Relaxed structures: Al6PAs3Sb2

One point defect at a time was put into Al6PAs3Sb2: As vacancy (site 2 of 3); Al vacancy (site 1 of 6); Sb vacancy (site 1 of 2). The perfect cell has 24 atoms. Its lattice was held, and the atoms relaxed.

A neutral As vacancy (site 2 of 3) in Al6PAs3Sb2 (Pmm2), 24-atom cell, spin-polarized, relaxed in LDA (VASP):
23
Lattice="4.0888 0 -4.0888 4.0888 0 4.0888 -4.0888 -17.2396 0" pbc="T T T"
Al -0.15 -15.803 -2.047
P 1.907 -14.512 -2.047
Al -0.019 -10.348 -2.047
Sb 2.094 -8.727 -2.047
Al 4.865 -4.494 -2.047
Sb 0.121 -5.373 -0.285
Al 1.755 -1.467 -0.084
As 3.824 -0.019 -0.056
Al -2.151 -13.218 -0.01
Al 1.938 -13.218 0.005
As -0.086 -11.798 -0.022
As 4.002 -11.798 0.016
Al 2.141 -7.067 -0.004
Al 6.229 -7.067 -0.001
Al 5.844 -1.467 0.079
As 7.913 -0.019 0.05
Sb 4.21 -5.373 0.28
Al -0.201 -15.888 2.042
P 1.869 -14.54 2.042
Al -0.013 -10.423 2.042
Sb 2.011 -8.716 2.042
Al 4.753 -3.171 2.042
As 2.265 -2.622 2.042

A neutral Al vacancy (site 1 of 6) in Al6PAs3Sb2 (Pmm2), 24-atom cell, spin-polarized, relaxed in LDA (VASP):
23
Lattice="4.0888 0 -4.0888 4.0888 0 4.0888 -4.0888 -17.2396 0" pbc="T T T"
As 2.044 -2.415 -2.249
Sb 2.044 -8.79 -2.063
Al 0 -15.85 -2.044
P 2.044 -14.522 -2.026
Al 0 -10.465 -2.044
Al 4.089 -3.751 -2.044
As -3.992 -17.206 0
As -0.097 -17.206 0
Al -2.044 -13.274 0
Al 2.044 -13.232 0
As -0.01 -11.84 0
As 4.098 -11.84 0
Al 2.044 -7.179 0
Al 6.133 -7.118 0
Sb 0.034 -5.492 0
Sb 4.054 -5.492 0
Al 2.044 -1.431 0
Al 0 -15.85 2.044
P 2.044 -14.522 2.026
Al 0 -10.465 2.044
Al 4.089 -3.751 2.044
Sb 2.044 -8.79 2.063
As 2.044 -2.415 2.249

A neutral Sb vacancy (site 1 of 2) in Al6PAs3Sb2 (Pmm2), 24-atom cell, spin-polarized, relaxed in LDA (VASP):
23
Lattice="4.0888 0 -4.0888 4.0888 0 4.0888 -4.0888 -17.2396 0" pbc="T T T"
Al 0 -15.748 -2.03
P 2.044 -14.44 -2.044
Al 0 -10.294 -1.969
Sb 2.044 -8.628 -2.044
Al 4.089 -4.167 -1.973
As 2.044 -2.763 -2.044
As 0 -17.185 0
As 4.089 -17.145 0
Al -2.075 -13.124 0
Al 2.075 -13.124 0
As 0 -11.773 0
As 4.089 -11.66 0
Al 2.504 -6.99 0
Al 5.674 -6.99 0
Sb 0 -5.783 0
Al 2.018 -1.336 0
Al 6.159 -1.336 0
Al 0 -15.748 2.03
P 2.044 -14.44 2.044
Al 0 -10.294 1.969
Sb 2.044 -8.628 2.044
Al 4.089 -4.167 1.973
As 2.044 -2.763 2.044
